Relaxed structures: Nb2V3Fe

Films of Nb2V3Fe with (10-10) faces were cut to different thicknesses. Each has the bulk's composition, and bare surfaces. Indices refer to the conventional cell of the ordered crystal (P63/mmc). The in-plane lattice was held at the bulk's, and all atoms relaxed.

Nb2V3Fe (P63/mmc), relaxed in r2SCAN+rVV10:
{"group": "P6_3/mmc", "cell": {"a": 4.993, "c": 7.987}, "sites": [["Fe", "2a", 0, 0, 0], ["Nb", "4f", "1/3", "2/3", 0.0572], ["V", "6h", 0.1671, 0.3342, 0.75]]}

The (10-10) surface of Nb2V3Fe (P63/mmc), 4.3 Å film, relaxed in r2SCAN:
12
Lattice="5.0048 0 0 0 8.0062 0 0 0 15.8716" pbc="T T F"
Nb 0 0.49 6.771
Nb 0 3.513 6.771
V 2.502 2.002 6.929
V 1.206 6.005 6.946
V 3.799 6.005 6.946
Fe 2.502 0 7.936
Fe 2.502 4.003 7.936
V 1.206 2.002 8.926
V 3.799 2.002 8.926
V 2.502 6.005 8.943
Nb 0 4.493 9.101
Nb 0 7.517 9.101

The (10-10) surface of Nb2V3Fe (P63/mmc), 4.3 Å film, relaxed in PBEsol:
12
Lattice="4.9519 0 0 0 7.9979 0 0 0 15.8716" pbc="T T F"
Nb 0 0.491 6.779
Nb 0 3.508 6.779
V 2.476 1.999 6.908
V 1.187 5.998 6.948
V 3.765 5.998 6.948
Fe 2.476 0 7.936
Fe 2.476 3.999 7.936
V 1.187 1.999 8.924
V 3.765 1.999 8.924
V 2.476 5.998 8.964
Nb 0 4.49 9.093
Nb 0 7.507 9.093

The (10-10) surface of Nb2V3Fe (P63/mmc), 4.3 Å film, relaxed in r2SCAN+rVV10:
12
Lattice="4.9931 0 0 0 7.9863 0 0 0 15.8716" pbc="T T F"
Nb 0 0.492 6.765
Nb 0 3.501 6.765
V 2.497 1.997 6.92
V 1.201 5.99 6.944
V 3.792 5.99 6.944
Fe 2.497 0 7.936
Fe 2.497 3.993 7.936
V 1.201 1.997 8.928
V 3.792 1.997 8.928
V 2.497 5.99 8.952
Nb 0 4.485 9.106
Nb 0 7.494 9.106

The (10-10) surface of Nb2V3Fe (P63/mmc), 8.6 Å film, relaxed in r2SCAN:
24
Lattice="5.0048 0 0 0 8.0062 0 0 0 20.1604" pbc="T T F"
V 2.502 2.002 6.487
Nb 0 0.588 6.697
Nb 0 3.415 6.697
V 1.169 6.005 7.16
V 3.836 6.005 7.16
Fe 2.502 0.062 7.803
Fe 2.502 3.941 7.803
V 1.239 2.002 8.75
V 3.766 2.002 8.75
V 2.502 6.005 9.263
Nb 0 4.489 9.374
Nb 0 7.521 9.374
Nb 2.502 0.485 10.786
Nb 2.502 3.518 10.786
V 0 2.002 10.897
V 1.264 6.005 11.41
V 3.741 6.005 11.41
Fe 0 4.065 12.358
Fe 0 7.944 12.358
V 1.334 2.002 13
V 3.671 2.002 13
Nb 2.502 4.591 13.463
Nb 2.502 7.418 13.463
V 0 6.005 13.674

The (10-10) surface of Nb2V3Fe (P63/mmc), 8.6 Å film, relaxed in PBEsol:
24
Lattice="4.9519 0 0 0 7.9979 0 0 0 20.1604" pbc="T T F"
V 2.476 1.999 6.503
Nb 0 0.577 6.736
Nb 0 3.422 6.736
V 1.158 5.998 7.185
V 3.794 5.998 7.185
Fe 2.476 0.062 7.825
Fe 2.476 3.937 7.825
V 1.227 1.999 8.762
V 3.725 1.999 8.762
V 2.476 5.998 9.277
Nb 0 4.481 9.381
Nb 0 7.516 9.381
Nb 2.476 0.482 10.779
Nb 2.476 3.517 10.779
V 0 1.999 10.883
V 1.249 5.998 11.398
V 3.703 5.998 11.398
Fe 0 4.061 12.336
Fe 0 7.936 12.336
V 1.318 1.999 12.975
V 3.634 1.999 12.975
Nb 2.476 4.576 13.424
Nb 2.476 7.42 13.424
V 0 5.998 13.657

The (10-10) surface of Nb2V3Fe (P63/mmc), 8.6 Å film, relaxed in r2SCAN+rVV10:
24
Lattice="4.9931 0 0 0 7.9863 0 0 0 20.1604" pbc="T T F"
V 2.497 1.997 6.488
Nb 0 0.583 6.697
Nb 0 3.41 6.697
V 1.169 5.99 7.161
V 3.825 5.99 7.161
Fe 2.497 0.056 7.809
Fe 2.497 3.937 7.809
V 1.236 1.997 8.749
V 3.757 1.997 8.749
V 2.497 5.99 9.268
Nb 0 4.477 9.375
Nb 0 7.502 9.375
Nb 2.497 0.484 10.785
Nb 2.497 3.509 10.785
V 0 1.997 10.892
V 1.26 5.99 11.412
V 3.733 5.99 11.412
Fe 0 4.049 12.352
Fe 0 7.93 12.352
V 1.328 1.997 12.999
V 3.665 1.997 12.999
Nb 2.497 4.576 13.463
Nb 2.497 7.403 13.463
V 0 5.99 13.672

The (10-10) surface of Nb2V3Fe (P63/mmc), 12.9 Å film, relaxed in r2SCAN:
36
Lattice="5.0048 0 0 0 8.0062 0 0 0 24.4492" pbc="T T F"
V 2.502 2.002 6.475
Nb 0 0.566 6.656
Nb 0 3.437 6.656
V 1.177 6.005 7.134
V 3.828 6.005 7.134
Fe 2.502 0.027 7.787
Fe 2.502 3.976 7.787
V 1.235 2.002 8.695
V 3.77 2.002 8.695
V 2.502 6.005 9.287
Nb 0 4.499 9.353
Nb 0 7.511 9.353
Nb 2.502 0.449 10.78
V 0 2.002 10.812
Nb 2.502 3.554 10.78
V 1.258 6.005 11.484
V 3.747 6.005 11.484
Fe 0 0 12.225
Fe 0 4.003 12.225
V 1.258 2.002 12.966
V 3.747 2.002 12.966
V 0 6.005 13.637
Nb 2.502 4.452 13.669
Nb 2.502 7.557 13.669
Nb 0 0.496 15.096
Nb 0 3.507 15.096
V 2.502 2.002 15.162
V 1.235 6.005 15.754
V 3.77 6.005 15.754
Fe 2.502 4.03 16.662
Fe 2.502 7.979 16.662
V 1.177 2.002 17.316
V 3.828 2.002 17.316
Nb 0 4.569 17.794
Nb 0 7.44 17.794
V 2.502 6.005 17.975

The (10-10) surface of Nb2V3Fe (P63/mmc), 12.9 Å film, relaxed in PBEsol:
36
Lattice="4.9519 0 0 0 7.9979 0 0 0 24.4492" pbc="T T F"
V 2.476 1.999 6.508
Nb 0 0.553 6.723
Nb 0 3.446 6.723
V 1.167 5.998 7.182
V 3.785 5.998 7.182
Fe 2.476 0.032 7.825
Fe 2.476 3.967 7.825
V 1.226 1.999 8.734
V 3.726 1.999 8.734
V 2.476 5.998 9.323
Nb 0 4.489 9.386
Nb 0 7.508 9.386
Nb 2.476 0.441 10.796
V 0 1.999 10.822
Nb 2.476 3.558 10.796
V 1.249 5.998 11.492
V 3.703 5.998 11.492
Fe 0 0 12.225
Fe 0 3.999 12.225
V 1.249 1.999 12.958
V 3.703 1.999 12.958
V 0 5.998 13.627
Nb 2.476 4.44 13.654
Nb 2.476 7.557 13.654
Nb 0 0.49 15.064
V 2.476 1.999 15.126
Nb 0 3.509 15.064
V 1.226 5.998 15.715
V 3.726 5.998 15.715
Fe 2.476 4.03 16.624
Fe 2.476 7.966 16.624
V 1.167 1.999 17.267
V 3.785 1.999 17.267
Nb 0 4.552 17.726
Nb 0 7.445 17.726
V 2.476 5.998 17.941

The (10-10) surface of Nb2V3Fe (P63/mmc), 12.9 Å film, relaxed in r2SCAN+rVV10:
36
Lattice="4.9931 0 0 0 7.9863 0 0 0 24.4492" pbc="T T F"
V 2.497 1.997 6.48
Nb 0 0.562 6.661
Nb 0 3.431 6.661
V 1.177 5.99 7.14
V 3.817 5.99 7.14
Fe 2.497 0.024 7.798
Fe 2.497 3.969 7.798
V 1.233 1.997 8.7
V 3.76 1.997 8.7
V 2.497 5.99 9.295
Nb 0 4.487 9.359
Nb 0 7.492 9.359
Nb 2.497 0.449 10.783
V 0 1.997 10.813
Nb 2.497 3.544 10.783
V 1.255 5.99 11.486
V 3.738 5.99 11.486
Fe 0 0 12.225
Fe 0 3.993 12.225
V 1.255 1.997 12.963
V 3.738 1.997 12.963
V 0 5.99 13.636
Nb 2.497 4.442 13.667
Nb 2.497 7.538 13.667
Nb 0 0.494 15.091
Nb 0 3.499 15.091
V 2.497 1.997 15.154
V 1.233 5.99 15.749
V 3.76 5.99 15.749
Fe 2.497 4.017 16.652
Fe 2.497 7.962 16.652
V 1.177 1.997 17.309
V 3.817 1.997 17.309
Nb 0 4.555 17.788
Nb 0 7.425 17.788
V 2.497 5.99 17.969
